Relaxed structures: Mg6VFeO8

One point defect at a time was put into Mg6VFeO8: O vacancy (next to 1 Fe, 4 Mg and 1 V); Mg vacancy (site 1 of 3). The perfect cell has 32 atoms. Its lattice was held, and the atoms relaxed.

A neutral O vacancy (next to 1 Fe, 4 Mg and 1 V) in Mg6VFeO8 (P4/mmm), 32-atom cell, spin-polarized, relaxed in r2SCAN:
{"group": "I4mm", "cell": {"a": 5.967, "c": 17.098}, "sites": [["Fe", "2a", 0, 0, 0.5018], ["Fe", "2a", 0, 0, 0.9875], ["Mg", "4b", 0, 0.5, 0.0003], ["Mg", "4b", 0, 0.5, 0.2499], ["Mg", "8c", 0.2483, 0.2483, 0.376], ["Mg", "8c", 0.2489, 0.2489, 0.1245], ["O", "2a", 0, 0, 0.1268], ["O", "2a", 0, 0, 0.3735], ["O", "2a", 0, 0, 0.6297], ["O", "4b", 0, 0.5, 0.1249], ["O", "4b", 0, 0.5, 0.3751], ["O", "8c", 0.2478, 0.2478, 0.5004], ["O", "8c", 0.2497, 0.2497, 0.2497], ["V", "2a", 0, 0, 0.2499], ["V", "2a", 0, 0, 0.757]]}

A neutral O vacancy (next to 1 Fe, 4 Mg and 1 V) in Mg6VFeO8 (P4/mmm), 32-atom cell, spin-polarized, relaxed in PBEsol:
{"group": "I4mm", "cell": {"a": 5.946, "c": 17.082}, "sites": [["Fe", "2a", 0, 0, 0.5016], ["Fe", "2a", 0, 0, 0.9877], ["Mg", "4b", 0, 0.5, 0.0001], ["Mg", "4b", 0, 0.5, 0.2501], ["Mg", "8c", 0.2491, 0.2491, 0.1235], ["Mg", "8c", 0.2496, 0.2496, 0.3769], ["O", "2a", 0, 0, 0.1298], ["O", "2a", 0, 0, 0.3715], ["O", "2a", 0, 0, 0.6305], ["O", "4b", 0, 0.5, 0.1251], ["O", "4b", 0, 0.5, 0.3748], ["O", "8c", 0.2491, 0.2491, 0.5002], ["O", "8c", 0.2495, 0.2495, 0.2498], ["V", "2a", 0, 0, 0.2503], ["V", "2a", 0, 0, 0.7557]]}

A neutral Mg vacancy (site 1 of 3) in Mg6VFeO8 (P4/mmm), 32-atom cell, spin-polarized, relaxed in r2SCAN:
{"group": "I4/m", "cell": {"a": 5.967, "c": 17.098}, "sites": [["Fe", "4c", 0, 0.5, 0], ["Mg", "2a", 0, 0, 0], ["Mg", "4e", 0, 0, 0.2473], ["Mg", "16i", 0.2427, 0.2434, 0.3797], ["O", "4e", 0, 0, 0.1266], ["O", "4e", 0, 0, 0.3653], ["O", "8f", 0.25, 0.25, 0.25], ["O", "8g", 0, 0.5, 0.1288], ["O", "8h", 0.2253, 0.748, 0], ["V", "4d", 0, 0.5, 0.25]]}

A neutral Mg vacancy (site 1 of 3) in Mg6VFeO8 (P4/mmm), 32-atom cell, spin-polarized, relaxed in PBEsol:
{"group": "I4/m", "cell": {"a": 5.946, "c": 17.082}, "sites": [["Fe", "4c", 0, 0.5, 0], ["Mg", "2a", 0, 0, 0], ["Mg", "4e", 0, 0, 0.2473], ["Mg", "16i", 0.2428, 0.2431, 0.3801], ["O", "4e", 0, 0, 0.1263], ["O", "4e", 0, 0, 0.3654], ["O", "8f", 0.25, 0.25, 0.25], ["O", "8g", 0, 0.5, 0.1313], ["O", "8h", 0.2215, 0.7421, 0], ["V", "4d", 0, 0.5, 0.25]]}
